Relaxed structures from a DFT study of interstitial Ar in ZrSiO4 (I41/amd)

They can include metastable forms and reference structures, such as a clean host or a free molecule. Learned potentials proposed many of the starting structures, and made any amorphous part.

A periodic cell (ArO64Si16Zr16, charge +1, net moment 1 μB), relaxed in DD-RSH-CAM:
97
Lattice="6.6226 -6.6226 5.988 6.6226 6.6226 5.988 -6.6226 -6.6226 5.988" pbc="T T T"
O -1.215 -1.658 2.671
O 1.208 -1.653 2.69
Si -0.012 -1.646 3.755
Zr 3.315 1.606 3.779
O 3.303 -2.853 4.208
O 3.305 -0.452 4.181
O -0.027 -0.429 4.823
O -0.021 -2.829 4.863
Zr -0.055 -4.944 5.248
Si 3.295 -1.635 5.273
O 4.5 1.661 5.649
O -4.54 -4.989 5.675
O -2.124 -5.002 5.679
O 2.104 -4.963 5.673
O 4.5 -4.951 5.694
O 2.102 1.645 5.656
O 4.503 -1.664 6.335
O 2.086 -1.64 6.33
Si -3.327 -5.052 6.732
Zr -0.004 -1.665 6.733
Zr 6.569 -1.723 6.742
Si 3.301 1.66 6.741
Zr 6.612 4.976 6.735
Si 3.29 -4.968 6.775
O 6.641 -6.191 7.141
O 6.601 -3.792 7.119
O 6.574 2.907 7.146
O -0.005 -6.185 7.157
O 0.004 -3.774 7.172
O 6.413 0.516 7.2
O -3.328 -6.238 7.818
O 3.296 -6.179 7.833
O -3.306 -3.866 7.843
O 3.284 -3.755 7.828
O 3.286 0.457 7.817
O 3.281 2.878 7.792
Ar 8.689 0.266 7.965
Zr -3.323 -8.278 8.233
Zr 3.304 -8.29 8.239
Si 0.001 -4.987 8.246
Si 6.634 -4.985 8.214
Zr 3.29 -1.633 8.261
Si 6.471 1.758 8.269
O 1.194 -1.641 8.648
O -1.224 -8.266 8.676
O 1.201 -8.258 8.663
O 7.79 -1.887 8.654
O -1.209 -1.721 8.656
O 5.388 -1.684 8.664
O -1.212 -4.991 9.324
O 1.201 -4.988 9.332
O 5.423 -4.984 9.26
O 7.843 -4.972 9.295
O 5.289 1.733 9.345
O 7.668 1.866 9.394
Si -0.005 -8.267 9.744
Zr 3.319 -4.947 9.704
Si 0.003 -1.674 9.734
Si 6.605 -1.701 9.734
Zr 3.253 1.658 9.731
Zr 9.957 1.759 9.892
O 3.269 -9.497 10.123
O 3.259 -2.832 10.122
O 9.968 -0.439 10.111
O 3.348 -7.066 10.207
O 9.959 -2.882 10.16
O 3.29 -0.431 10.166
O -0.024 -9.486 10.814
O 0.003 -2.878 10.806
O 6.625 -2.864 10.846
O -0.021 -0.457 10.797
O 6.634 -0.441 10.755
O 0.012 -7.075 10.851
Zr 0.005 -11.603 11.223
Si 3.308 -8.322 11.229
Zr -0.028 -4.962 11.249
Zr 6.665 -4.951 11.196
Si 3.295 -1.65 11.226
Si 9.94 -1.633 11.213
O 4.614 -4.651 11.482
O 2.187 -4.926 11.657
O 4.517 -8.472 12.304
O 2.107 -8.371 12.315
O 2.096 -1.676 12.314
O 4.505 -1.677 12.304
O 8.725 -1.633 12.284
O 11.138 -1.635 12.3
Si 3.49 -4.765 12.585
Zr 6.623 -1.657 12.724
O 6.574 -6.162 13.148
O 6.61 -3.745 13.177
O 4.115 -6.149 13.326
O 3.32 -3.8 13.85
Zr 3.393 -8.542 14.219
Si 6.583 -4.958 14.236
O 7.795 -4.979 15.306
O 5.391 -4.938 15.352

A periodic cell (ArO64Si16Zr16), relaxed in DD-RSH-CAM:
97
Lattice="6.6226 -6.6226 5.988 6.6226 6.6226 5.988 -6.6226 -6.6226 5.988" pbc="T T T"
O 1.207 -1.676 2.643
O -1.164 -2.229 2.753
Zr 3.359 1.644 3.747
Si 0.017 -1.799 3.75
O 3.336 -2.867 4.154
O 3.323 -0.458 4.153
O -0.053 -0.494 4.726
O 0.134 -2.908 4.909
Zr 0.011 -4.986 5.241
Si 3.324 -1.661 5.236
O -4.443 -4.922 5.591
O 2.091 -4.876 5.578
O -2.061 -4.969 5.657
O 4.505 -5.023 5.744
O 2.111 1.608 5.672
O 4.532 1.65 5.674
O 4.535 -1.65 6.307
O 2.122 -1.641 6.321
Si -3.28 -4.97 6.721
Si 3.207 -4.94 6.732
Zr 0.015 -1.668 6.738
Zr 6.637 -1.616 6.714
Si 3.312 1.613 6.737
Zr 6.681 4.847 6.724
O 7.052 -5.954 7.109
O 6.703 -3.626 7.129
O 6.622 0.436 7.146
O 6.707 2.805 7.095
O 0.007 -6.184 7.166
O 0.021 -3.762 7.191
O -3.281 -6.185 7.791
O 2.826 -6.095 7.785
O -3.295 -3.76 7.79
O 3.317 -3.738 7.819
O 3.344 0.417 7.817
O 3.264 2.811 7.826
Ar 5.064 -6.674 8.04
Zr 3.24 -8.398 8.238
Zr -3.297 -8.283 8.228
Si 0.012 -4.977 8.242
Si 6.815 -4.784 8.23
Zr 3.331 -1.653 8.235
Si 6.642 1.638 8.226
O -1.215 -8.278 8.643
O 1.193 -8.332 8.64
O -1.199 -1.658 8.663
O 1.219 -1.638 8.669
O 5.425 -1.638 8.668
O 7.851 -1.646 8.661
O -1.201 -4.988 9.311
O 5.576 -4.709 9.319
O 5.435 1.624 9.3
O 7.857 1.642 9.277
O 1.178 -4.915 9.37
O 7.946 -4.859 9.36
Si -0.013 -8.298 9.718
Zr 3.25 -4.936 9.729
Si 0.007 -1.647 9.741
Si 6.64 -1.648 9.734
Zr 3.331 1.636 9.735
Zr 9.955 1.64 9.73
O 3.243 -9.499 10.149
O 3.334 -7.084 10.113
O 9.947 -2.885 10.123
O 3.307 -2.872 10.152
O 3.322 -0.455 10.162
O 9.939 -0.468 10.172
O -0.008 -9.496 10.787
O 0.013 -7.076 10.777
O 0.026 -2.873 10.808
O 6.659 -2.833 10.84
O 6.649 -0.441 10.811
O -0.008 -0.472 10.861
Zr 0.06 -11.578 11.244
Si 3.321 -8.277 11.213
Zr 0.008 -4.99 11.219
Zr 6.638 -4.959 11.201
Si 3.327 -1.666 11.226
Si 9.945 -1.703 11.222
O 2.127 -4.99 11.637
O 4.526 -4.981 11.608
O 4.536 -8.313 12.281
O 2.119 -8.239 12.294
O 11.148 -1.803 12.29
O 2.116 -1.695 12.297
O 4.533 -1.665 12.295
O 8.733 -1.725 12.301
Si 3.341 -4.982 12.715
Zr 6.627 -1.667 12.712
O 6.616 -6.196 13.125
O 6.617 -3.78 13.144
O 3.344 -6.188 13.795
O 3.336 -3.769 13.785
Zr 3.323 -8.289 14.213
Si 6.619 -4.995 14.217
O 5.419 -4.991 15.309
O 7.833 -5.01 15.291

A periodic cell (ArO64Si16Zr16, charge -1, net moment 1 μB), relaxed in DD-RSH-CAM:
97
Lattice="6.6226 -6.6226 5.988 6.6226 6.6226 5.988 -6.6226 -6.6226 5.988" pbc="T T T"
O 1.165 -1.687 2.645
O -1.237 -1.728 2.681
Si -0.013 -1.665 3.739
Zr 3.349 1.675 3.728
O 3.284 -2.848 4.183
O 3.294 -0.428 4.151
O 0.021 -2.857 4.833
O -0.032 -0.444 4.805
Zr 0.047 -4.959 5.224
Si 3.298 -1.627 5.238
O -1.973 -4.868 5.627
O 4.462 -4.896 5.609
O -4.312 -4.574 5.627
O 2.085 -4.97 5.67
O 4.507 1.645 5.671
O 2.089 1.655 5.658
O 2.094 -1.626 6.324
O 4.513 -1.627 6.312
Ar -4.918 -6.559 6.745
Si 3.305 -4.954 6.731
Si -3.12 -4.763 6.743
Zr -0.005 -1.647 6.744
Zr 6.628 -1.649 6.731
Si 3.293 1.65 6.743
Zr 6.54 4.896 6.744
O 0.024 -6.162 7.178
O 0.005 -3.739 7.179
O 6.615 -3.747 7.176
O 6.634 0.429 7.161
O 6.572 2.831 7.151
O 6.083 -6.141 7.258
O 3.289 -6.157 7.815
O 3.309 -3.739 7.786
O 3.299 0.446 7.827
O 3.287 2.863 7.815
O -2.931 -5.956 7.86
O -3.226 -3.618 7.86
Zr -3.28 -8.313 8.218
Zr 3.306 -8.263 8.241
Si 0.016 -4.95 8.249
Zr 3.306 -1.642 8.238
Si 6.614 1.633 8.234
Si 6.496 -4.957 8.255
O -1.171 -8.269 8.65
O 1.23 -8.26 8.674
O 1.199 -1.675 8.68
O -1.214 -1.624 8.654
O 5.414 -1.631 8.657
O 7.828 -1.643 8.663
O 7.797 -5.024 9.242
O 1.233 -4.944 9.314
O 5.411 1.637 9.298
O 7.832 1.66 9.297
O -1.152 -4.911 9.372
O 5.382 -4.849 9.41
Si 0.015 -8.251 9.737
Zr 3.303 -4.962 9.74
Si -0.022 -1.655 9.747
Si 6.619 -1.647 9.737
Zr 9.947 1.681 9.734
Zr 3.319 1.705 9.759
O 3.355 -9.418 10.103
O 3.415 -2.884 10.064
O 3.323 -7.032 10.16
O 9.902 -2.855 10.176
O 3.243 -0.468 10.234
O 9.926 -0.434 10.178
O -0.003 -9.438 10.824
O 0.005 -7.036 10.8
O -0.083 -2.88 10.806
O 6.637 -2.852 10.817
O -0.044 -0.478 10.842
O 6.624 -0.437 10.811
Si 3.316 -8.249 11.225
Zr 0.004 -4.96 11.234
Zr 6.622 -4.959 11.24
Si 3.31 -1.769 11.219
Si 9.899 -1.652 11.241
Zr -0.047 -11.547 11.254
O 2.108 -4.976 11.66
O 4.527 -4.957 11.689
O 2.126 -2.18 12.218
O 4.527 -8.262 12.295
O 2.103 -8.242 12.295
O 4.52 -1.651 12.296
O 11.097 -1.694 12.324
O 8.695 -1.631 12.314
Si 3.312 -4.961 12.743
Zr 6.615 -1.639 12.742
O 6.64 -6.173 13.152
O 6.64 -3.753 13.164
O 3.297 -6.182 13.803
O 3.37 -3.804 13.864
Zr 3.307 -8.218 14.248
Si 6.639 -4.968 14.236
O 5.418 -4.982 15.292
O 7.838 -4.972 15.323

A periodic cell (ArO64Si16Zr16, charge -2), relaxed in DD-RSH-CAM:
97
Lattice="6.6226 -6.6226 5.988 6.6226 6.6226 5.988 -6.6226 -6.6226 5.988" pbc="T T T"
O -1.215 -1.655 2.642
O 1.199 -1.74 2.724
Zr 3.31 1.676 3.704
Si -0.045 -1.669 3.757
O 3.285 -0.49 4.121
O -0.237 -2.845 4.846
O 0.016 -0.445 4.815
Ar 2.262 -3.028 5.138
Zr 0.006 -5.013 5.246
O 4.598 1.944 5.623
O -4.536 -4.994 5.683
O -2.102 -5.005 5.683
O 4.503 -4.997 5.66
Si 3.352 -0.575 5.741
O 2.043 1.844 5.667
O 2.052 -5.379 5.768
O 4.477 -1.571 6.42
O 2.066 -1.195 6.603
Si 3.298 -5.105 6.74
Si -3.319 -5.011 6.746
Zr 6.566 -1.666 6.743
Si 3.365 1.474 6.67
Zr -0.025 -1.616 6.784
Zr 6.646 4.938 6.77
O -0.047 -6.165 7.13
O 6.606 -3.766 7.143
O 0.049 -3.748 7.143
O 6.625 -6.188 7.168
O 6.589 0.435 7.18
O 6.67 2.847 7.177
O -3.301 -6.185 7.837
O -3.32 -3.771 7.795
O 3.249 -3.844 7.787
O 3.34 2.78 7.788
O 3.403 -6.268 7.857
O 3.393 0.473 8.078
Zr 3.327 -8.406 8.205
Si -0.001 -4.966 8.207
Si 6.619 -4.971 8.224
Zr -3.214 -8.409 8.284
Si 6.642 1.646 8.253
Zr 3.285 -1.673 8.351
O -1.093 -8.067 8.574
O 1.259 -8.298 8.685
O -1.208 -1.67 8.664
O 1.188 -1.69 8.733
O 5.399 -1.721 8.694
O 7.806 -1.658 8.653
O 1.198 -5.016 9.274
O 5.423 -4.959 9.301
O 7.835 -4.957 9.285
O -1.214 -4.938 9.27
O 7.848 1.628 9.332
O 5.455 1.66 9.349
O -2.587 -9.706 9.575
Zr 10.018 1.675 9.582
Si 0.012 -8.261 9.727
Zr 3.312 -5.049 9.691
Si 6.612 -1.681 9.742
Si -0.024 -1.665 9.772
Zr 3.333 1.634 9.753
O 9.902 -2.871 10.102
O 9.979 -0.501 10.108
O 3.325 -9.521 10.165
O 3.335 -7.124 10.151
O 3.278 -2.938 10.189
O 3.32 -0.517 10.242
O -0.017 -9.491 10.781
O -0.048 -7.077 10.832
O 0.015 -2.876 10.826
O 6.625 -2.877 10.819
O -0.006 -0.468 10.85
O 6.581 -0.475 10.812
Zr -0.021 -11.609 11.224
Si 3.301 -8.309 11.237
Zr -0.032 -4.951 11.21
Zr 6.65 -4.953 11.225
Si 9.943 -1.682 11.208
Si 3.297 -1.739 11.285
O 2.073 -5.142 11.549
O 4.508 -5.027 11.605
O 2.072 -8.307 12.29
O 4.489 -8.276 12.339
O 4.527 -1.76 12.33
O 2.077 -1.684 12.324
O 8.735 -1.691 12.292
O 11.155 -1.698 12.277
Si 3.262 -5.066 12.624
Zr 6.643 -1.648 12.736
O 6.622 -6.151 13.127
O 6.568 -3.737 13.206
O 3.085 -3.84 13.598
O 3.331 -6.229 13.753
Zr 3.288 -8.296 14.231
Si 6.656 -4.979 14.23
O 5.473 -5.18 15.295
O 7.846 -4.953 15.316

A periodic cell (ArO64Si16Zr16), relaxed in HSE06:
97
Lattice="6.6226 -6.6226 5.988 6.6226 6.6226 5.988 -6.6226 -6.6226 5.988" pbc="T T T"
O 1.203 -1.624 2.625
O -1.224 -1.729 2.663
Si 0.003 -1.647 3.727
Zr 3.318 1.674 3.718
O 3.295 -0.43 4.122
O 3.284 -2.844 4.151
O 0.044 -2.856 4.809
O -0.037 -0.424 4.795
Zr 0.042 -4.954 5.217
Si 3.296 -1.623 5.23
O 2.09 -4.969 5.649
O -1.977 -4.892 5.625
O 4.475 -4.871 5.598
O -4.323 -4.517 5.617
O 2.076 1.645 5.637
O 4.505 1.647 5.66
O 2.083 -1.619 6.311
O 4.517 -1.627 6.301
Ar -5.013 -6.521 6.549
Si 3.3 -4.947 6.729
Si -3.136 -4.778 6.733
Zr -0.012 -1.646 6.728
Zr 6.617 -1.646 6.731
Si 3.283 1.652 6.732
Zr 6.508 4.897 6.738
O 6.611 -3.76 7.136
O 6.625 0.431 7.144
O 6.568 2.853 7.144
O 0.016 -6.172 7.169
O 6.034 -6.147 7.24
O 0.008 -3.732 7.16
O 3.28 -6.161 7.805
O -3.038 -6.031 7.818
O 3.3 -3.724 7.781
O 3.285 0.446 7.827
O 3.263 2.873 7.805
O -3.208 -3.645 7.868
Zr -3.281 -8.327 8.232
Zr 3.296 -8.258 8.234
Si 6.481 -4.96 8.24
Si 0.003 -4.949 8.236
Zr 3.295 -1.635 8.234
Si 6.606 1.64 8.221
O -1.237 -1.642 8.625
O 5.401 -1.63 8.645
O 7.825 -1.648 8.644
O -1.221 -8.281 8.654
O 1.21 -8.268 8.665
O 1.195 -1.648 8.677
O 7.798 -5.037 9.212
O -1.187 -4.927 9.345
O 1.217 -4.937 9.314
O 5.4 1.641 9.291
O 7.835 1.669 9.28
O 5.368 -4.828 9.401
Si -0.008 -8.261 9.729
Zr 3.29 -4.957 9.731
Si -0.048 -1.643 9.726
Si 6.614 -1.646 9.727
Zr 3.323 1.712 9.745
Zr 9.919 1.668 9.724
O 3.363 -9.42 10.079
O 3.313 -7.024 10.148
O 3.402 -2.879 10.068
O 9.879 -2.862 10.162
O 3.239 -0.448 10.24
O 9.931 -0.425 10.165
O -0.037 -9.479 10.802
O -0.009 -7.049 10.799
O -0.071 -2.862 10.803
O 6.639 -2.854 10.813
O -0.151 -0.432 10.796
O 6.624 -0.426 10.798
Zr -0.101 -11.532 11.217
Si 3.308 -8.252 11.211
Zr -0.012 -4.961 11.218
Zr 6.611 -4.952 11.229
Si 3.325 -1.758 11.223
Si 9.89 -1.653 11.227
O 2.088 -4.96 11.655
O 4.524 -4.944 11.681
O 4.524 -8.265 12.284
O 2.086 -8.249 12.283
O 2.16 -2.156 12.276
O 11.095 -1.71 12.316
O 4.536 -1.645 12.309
O 8.688 -1.619 12.309
Si 3.302 -4.949 12.732
Zr 6.622 -1.637 12.727
O 6.624 -6.175 13.153
O 6.646 -3.741 13.16
O 3.292 -6.17 13.802
O 3.372 -3.776 13.861
Zr 3.297 -8.228 14.227
Si 6.636 -4.961 14.232
O 5.404 -4.942 15.299
O 7.819 -4.982 15.354

A periodic cell (ArO64Si16Zr16, charge +1, net moment 1 μB), relaxed in DD-RSH-CAM:
97
Lattice="6.6226 -6.6226 5.988 6.6226 6.6226 5.988 -6.6226 -6.6226 5.988" pbc="T T T"
O -1.19 -1.66 2.658
O 1.208 -1.647 2.663
Si 0.009 -1.661 3.749
Zr 3.316 1.666 3.74
O 3.328 -2.878 4.193
O 3.358 -0.46 4.164
O 0.03 -2.878 4.801
O 0.027 -0.456 4.824
Zr 0.006 -4.96 5.244
Si 3.354 -1.665 5.252
O -4.519 -4.969 5.684
O -2.097 -4.963 5.665
O 2.11 -4.987 5.669
O 4.535 -4.98 5.682
O 2.118 1.639 5.654
O 4.52 1.719 5.663
O 2.142 -1.645 6.324
O 4.545 -1.683 6.369
Si -3.299 -4.977 6.749
Si 3.317 -4.979 6.75
Zr 0.06 -1.66 6.738
Si 3.308 1.673 6.741
Zr 6.618 5.018 6.772
Zr 6.603 -1.755 6.894
O 0.045 -3.751 7.128
O 6.59 0.439 7.119
O -0.041 -6.179 7.215
O 6.629 -6.172 7.176
O 6.63 -3.771 7.202
O 6.596 2.882 7.165
O -3.284 -6.193 7.819
O 3.335 -3.759 7.819
O 3.331 0.457 7.803
O 3.305 2.878 7.812
O 3.299 -6.17 7.857
O -3.29 -3.793 7.856
Zr -3.352 -8.294 8.2
Si 0.002 -4.924 8.237
Zr 3.31 -1.642 8.232
Si 6.617 1.633 8.219
Zr 3.332 -8.282 8.252
Si 6.638 -4.988 8.267
O -1.298 -8.605 8.485
O 1.123 -8.319 8.662
O 5.436 -1.672 8.687
O 7.831 -1.659 8.667
O -1.187 -1.622 8.672
O 1.229 -1.635 8.668
O 5.43 -4.96 9.33
O 7.849 -4.983 9.324
O 1.204 -4.875 9.321
O -1.206 -4.765 9.31
O 5.419 1.638 9.306
O 7.832 1.635 9.29
Si -0.18 -8.477 9.594
Zr 3.362 -4.902 9.737
Si 0.016 -1.57 9.725
Zr 3.324 1.646 9.729
Zr 9.931 1.655 9.731
Si 6.645 -1.654 9.768
O 3.361 -9.526 10.139
O 3.333 -2.831 10.114
O 3.292 -0.433 10.135
O 3.522 -7.135 10.196
O 9.93 -2.849 10.167
O 9.941 -0.438 10.151
O -0.806 -7.094 10.32
O 6.65 -2.868 10.821
O -0.004 -2.755 10.837
O 0.017 -0.385 10.811
O 6.638 -0.444 10.826
O -0.009 -9.445 10.859
Ar 1.241 -6.89 10.959
Zr 0.011 -11.587 11.231
Zr -0.08 -4.71 11.222
Si 3.3 -1.638 11.209
Si 9.933 -1.636 11.24
Si 3.461 -8.38 11.264
Zr 6.643 -4.986 11.252
O 2.141 -4.732 11.648
O 4.544 -4.938 11.66
O 4.643 -8.353 12.339
O 2.091 -1.649 12.289
O 4.512 -1.637 12.254
O 8.733 -1.633 12.326
O 11.147 -1.631 12.318
O 2.267 -8.495 12.391
Si 3.326 -4.921 12.728
Zr 6.616 -1.674 12.694
O 6.678 -3.792 13.115
O 6.644 -6.193 13.16
O 3.298 -6.182 13.749
O 3.306 -3.759 13.841
Zr 3.365 -8.301 14.235
Si 6.64 -4.973 14.22
O 5.429 -4.946 15.298
O 7.837 -4.946 15.31

A periodic cell (ArO64Si16Zr16, charge +1, atomic moments summing to 0.9 μB), relaxed in r2SCAN:
97
Lattice="6.6226 -6.6226 5.988 6.6226 6.6226 5.988 -6.6226 -6.6226 5.988" pbc="T T T"
O -1.187 -1.923 2.67
O 1.239 -1.696 2.684
Si 0.008 -1.704 3.746
Zr 3.376 1.657 3.749
O 3.367 -2.851 4.142
O 3.323 -0.427 4.184
O -0.025 -0.42 4.747
O -0.003 -2.87 4.863
Zr -0.044 -4.951 5.205
Si 3.322 -1.657 5.242
O 2.006 -4.663 5.52
O -4.518 -4.955 5.651
O -2.093 -4.986 5.668
O 4.445 -4.956 5.686
O 2.115 1.624 5.684
O 4.554 1.642 5.679
O 2.099 -1.68 6.317
O 4.532 -1.678 6.327
Si 3.126 -4.822 6.634
Si -3.31 -4.964 6.742
Zr -0.006 -1.651 6.735
Zr 6.63 -1.64 6.734
Si 3.33 1.582 6.735
Zr 6.678 4.895 6.741
O 6.66 -3.716 7.138
O 6.661 2.841 7.123
O 0.08 -6.173 7.169
O 6.895 -6.125 7.223
O 0.001 -3.733 7.189
O 6.605 0.423 7.151
O 2.533 -6.189 7.433
O -3.298 -6.178 7.818
O -3.286 -3.731 7.786
O 3.331 0.384 7.817
O 3.302 2.78 7.839
Ar 4.646 -6.373 7.915
O 3.316 -3.801 7.867
Zr 3.224 -8.49 8.222
Zr -3.298 -8.265 8.248
Zr 3.319 -1.661 8.244
Si 6.615 1.641 8.219
Si 0.046 -4.949 8.251
Si 6.782 -4.853 8.277
O -1.213 -8.25 8.65
O 1.206 -8.349 8.661
O 5.403 -1.651 8.681
O 7.846 -1.669 8.659
O -1.217 -1.626 8.666
O 1.229 -1.638 8.681
O -1.181 -4.987 9.309
O 7.837 1.645 9.266
O 5.393 1.657 9.291
O 1.241 -4.915 9.363
O 7.96 -4.861 9.359
O 5.555 -4.733 9.382
Si -0.014 -8.293 9.734
Si -0.001 -1.638 9.745
Si 6.634 -1.647 9.743
Zr 9.925 1.669 9.706
Zr 3.305 1.62 9.756
Zr 3.305 -4.884 9.853
O 3.296 -7.051 10.084
O 9.985 -2.882 10.117
O 3.281 -9.509 10.162
O 3.322 -2.862 10.193
O 3.311 -0.438 10.169
O 9.882 -0.431 10.214
O -0.026 -9.509 10.802
O 0.019 -7.064 10.792
O 0.017 -2.872 10.806
O 6.639 -2.839 10.848
O 6.658 -0.418 10.809
O -0.024 -0.439 10.857
Zr 0.014 -11.581 11.239
Si 3.306 -8.249 11.203
Zr 0.009 -4.975 11.229
Zr 6.668 -4.941 11.242
Si 9.935 -1.703 11.226
Si 3.328 -1.635 11.255
O 2.115 -4.965 11.674
O 4.539 -4.978 11.657
O 2.092 -8.245 12.283
O 4.529 -8.244 12.274
O 8.714 -1.861 12.293
O 11.151 -1.762 12.303
O 2.107 -1.665 12.315
O 4.549 -1.628 12.309
Zr 6.625 -1.671 12.721
Si 3.336 -4.971 12.751
O 6.63 -6.193 13.147
O 6.604 -3.761 13.169
O 3.324 -6.189 13.814
O 3.344 -3.743 13.8
Zr 3.314 -8.282 14.218
Si 6.616 -4.986 14.236
O 5.405 -4.996 15.32
O 7.841 -4.988 15.307

A periodic cell (ArO64Si16Zr16, charge -1, atomic moments summing to 0.7 μB), relaxed in r2SCAN:
97
Lattice="6.6226 -6.6226 5.988 6.6226 6.6226 5.988 -6.6226 -6.6226 5.988" pbc="T T T"
O 1.219 -1.656 2.688
O -1.194 -2.22 2.76
Si -0.003 -1.783 3.76
Zr 3.372 1.648 3.767
O 3.338 -2.877 4.169
O 3.32 -0.443 4.175
O -0.081 -0.462 4.733
O 0.126 -2.9 4.915
Zr 0.003 -4.977 5.247
Si 3.317 -1.662 5.246
O -4.464 -4.914 5.609
O 2.079 -4.855 5.577
O -2.059 -4.949 5.674
O 2.103 1.612 5.685
O 4.548 1.646 5.69
O 4.519 -5.059 5.76
O 4.537 -1.66 6.317
O 2.102 -1.64 6.324
Si -3.289 -4.961 6.733
Si 3.198 -4.982 6.733
Zr 0.007 -1.654 6.745
Zr 6.628 -1.608 6.725
Si 3.318 1.613 6.748
Zr 6.664 4.94 6.762
O 7.055 -6.004 7.129
O 6.716 -3.639 7.12
O 6.71 2.831 7.109
O -0.007 -6.178 7.173
O 0.016 -3.738 7.2
O 6.622 0.431 7.171
O 2.763 -6.171 7.735
O -3.277 -6.185 7.8
O 3.322 -3.759 7.804
O -3.3 -3.743 7.804
O 3.34 0.4 7.819
O 3.269 2.82 7.825
Zr 3.24 -8.362 8.24
Zr -3.311 -8.275 8.228
Ar 5.042 -6.563 8.239
Si 6.812 -4.79 8.24
Si 6.638 1.662 8.228
Si 0.018 -4.963 8.253
Zr 3.327 -1.668 8.252
O -1.243 -8.263 8.662
O 1.177 -8.33 8.656
O 7.859 -1.655 8.677
O -1.215 -1.635 8.665
O 1.225 -1.633 8.678
O 5.417 -1.633 8.68
O -1.213 -4.98 9.308
O 5.597 -4.549 9.349
O 5.424 1.637 9.308
O 7.864 1.659 9.281
O 1.188 -4.893 9.371
O 7.962 -4.888 9.361
Si -0.03 -8.284 9.733
Zr 3.298 -4.938 9.718
Si -0.001 -1.637 9.747
Si 6.64 -1.646 9.748
Zr 9.948 1.65 9.736
Zr 3.327 1.653 9.733
O 3.291 -7.085 10.136
O 3.233 -9.517 10.171
O 9.976 -2.882 10.155
O 3.315 -2.844 10.152
O 3.328 -0.419 10.175
O 9.917 -0.445 10.183
O -0.03 -9.499 10.795
O 0.002 -7.054 10.791
O -0.018 -2.865 10.804
O -0.009 -0.429 10.833
O 6.651 -0.416 10.807
O 6.688 -2.821 10.871
Si 3.301 -8.282 11.224
Zr 0.029 -4.951 11.234
Zr 6.643 -4.934 11.213
Si 9.943 -1.679 11.245
Si 3.335 -1.644 11.234
Zr 0.046 -11.581 11.255
O 4.551 -4.988 11.635
O 2.115 -4.997 11.664
O 4.535 -8.309 12.286
O 2.098 -8.248 12.313
O 2.134 -1.664 12.315
O 4.56 -1.653 12.295
O 8.708 -1.745 12.297
O 11.14 -1.691 12.332
Si 3.342 -4.98 12.721
Zr 6.632 -1.652 12.736
O 6.617 -6.197 13.142
O 6.606 -3.76 13.161
O 3.344 -6.195 13.803
O 3.344 -3.755 13.791
Zr 3.317 -8.284 14.228
Si 6.617 -4.984 14.228
O 5.405 -4.983 15.313
O 7.841 -4.997 15.295

A periodic cell (ArO64Si16Zr16, charge -1, atomic moments summing to 0.7 μB), relaxed in r2SCAN:
97
Lattice="6.6226 -6.6226 5.988 6.6226 6.6226 5.988 -6.6226 -6.6226 5.988" pbc="T T T"
O -1.232 -1.544 2.583
O 1.208 -1.748 2.766
Si -0.114 -1.671 3.739
Zr 3.316 1.704 3.731
O 3.743 -2.693 4.135
O 3.405 -0.328 4.126
O -0.549 -2.86 4.741
O 0.011 -0.448 4.81
Zr -0.072 -5.051 5.246
Ar 1.73 -3.252 5.245
Si 3.5 -1.479 5.246
O -4.554 -4.952 5.668
O -2.135 -5.019 5.662
O 4.53 -4.967 5.682
O 2.105 1.678 5.686
O 4.548 1.656 5.683
O 2.118 -5.531 5.754
O 4.651 -1.576 6.367
O 2.285 -1.237 6.356
Si -3.341 -4.973 6.739
Zr -0.014 -1.626 6.724
Zr 6.636 4.961 6.742
Si 3.308 -5.094 6.754
Zr 6.683 -1.663 6.761
Si 3.329 1.665 6.754
O -0.021 -3.774 7.142
O -0.078 -6.205 7.177
O 6.649 -6.189 7.163
O 6.631 -3.754 7.169
O 6.664 0.43 7.161
O 6.606 2.866 7.189
O 3.23 -3.773 7.727
O -3.342 -6.187 7.801
O -3.309 -3.743 7.797
O 3.339 2.895 7.813
O 3.438 -6.212 7.909
O 3.376 0.491 7.877
Zr 3.314 -8.288 8.241
Si -0.01 -4.971 8.23
Si 6.629 -4.974 8.24
Zr 3.332 -1.623 8.219
Zr -3.266 -8.269 8.261
Si 6.631 1.633 8.251
O -1.152 -8.225 8.603
O 1.24 -1.676 8.641
O 1.252 -8.26 8.668
O -1.196 -1.686 8.67
O 5.414 -1.7 8.68
O 7.859 -1.665 8.684
O 1.224 -4.998 9.292
O 5.413 -4.951 9.318
O 7.849 -4.972 9.311
O -1.213 -4.937 9.319
O 5.397 1.566 9.303
O 7.828 1.62 9.338
Si 0.022 -8.273 9.727
Zr 3.318 -4.965 9.74
Si 0.031 -1.669 9.727
Si 6.629 -1.698 9.742
Zr 3.321 1.66 9.742
Zr 9.976 1.629 9.756
O 3.306 -2.885 10.149
O 10.022 -0.48 10.103
O 3.305 -9.489 10.167
O 3.328 -7.049 10.194
O 9.934 -2.88 10.165
O 3.295 -0.449 10.167
O 0.034 -9.497 10.794
O 0.011 -7.054 10.798
O 0.033 -2.884 10.809
O 6.652 -2.911 10.813
O 6.581 -0.492 10.819
O 0.033 -0.444 10.797
Zr 0 -11.586 11.222
Si 3.33 -8.275 11.247
Zr 0.006 -4.973 11.234
Zr 6.638 -4.979 11.246
Si 3.306 -1.673 11.234
Si 9.95 -1.649 11.222
O 2.096 -4.946 11.659
O 4.536 -4.945 11.672
O 2.098 -8.291 12.302
O 2.093 -1.672 12.319
O 4.53 -1.685 12.301
O 8.735 -1.675 12.302
O 11.175 -1.652 12.275
O 4.499 -8.204 12.365
Si 3.311 -4.949 12.741
Zr 6.639 -1.658 12.727
O 6.626 -6.156 13.146
O 6.639 -3.73 13.169
O 3.294 -6.176 13.798
O 3.302 -3.74 13.827
Zr 3.34 -8.262 14.228
Si 6.646 -4.956 14.228
O 5.446 -4.976 15.309
O 7.871 -4.964 15.289
